Sb4Si3O12 (I-43d)

Sb4Si3O12 was built from Bi4Si3O12 (I-43d) by replacing Bi by Sb.

Method
The geometry is from PBEsol (GPAW, 800 eV cutoff) under symmetry constraints. Single-point runs followed with the hybrid r2SCAN0 (VASP) and r2SCAN (VASP). Values from the machine-learned potential MACE-MPA-0 follow a separate relaxation.

Computing times, on virtual CPUs of a shared server
Method | k-points | One run
PBEsol (GPAW) | 3×3×3 | 6 min on 12 CPUs
r2SCAN (VASP) | 3×3×3 | not given
r2SCAN0 (VASP) | 2×2×2 | not given
MACE-MPA-0 | n/a | 1.1 s on 1 CPU
One run is the wall time to compute the 38-atom cell from scratch, at fixed geometry with those k-points, plus any analysis of its bands, orbitals and charges, which differs between methods.

The r2SCAN0 k-mesh misses a band edge, which was reached by a step of 0.14 eV along the PBEsol bands.

Structure
The crystal is cubic, I-43d (No. 220), with a = 10.258 Å. Its sites are O 48e (0.0650, 0.1338, 0.2850); Si 12a (0, 1/4, 0.3750); Sb 16c (0.0938, 0.0938, 0.0938). Si has 4 O at 1.65 Å; Sb has 3 O at 2.03 Å.

Properties
Band gap (eV): PBEsol gives 3.94, r2SCAN0 gives 6.32, r2SCAN gives 4.47
Formation energy (eV/atom): PBEsol gives −2.034, MACE-MPA-0 gives −2.191
Volume per atom (Å³): PBEsol gives 14.20, MACE-MPA-0 gives 15.37
Bulk modulus (GPa): MACE-MPA-0 gives 33
Harmonic-mean hole mass (m_e): PBEsol gives 1.80

In PBEsol the gap is nearly direct; the valence edge is mainly O p; the conduction edge is mainly Sb p and O s.

Stability
At 0 K, MACE-MPA-0 finds no imaginary vibration at the zone centre.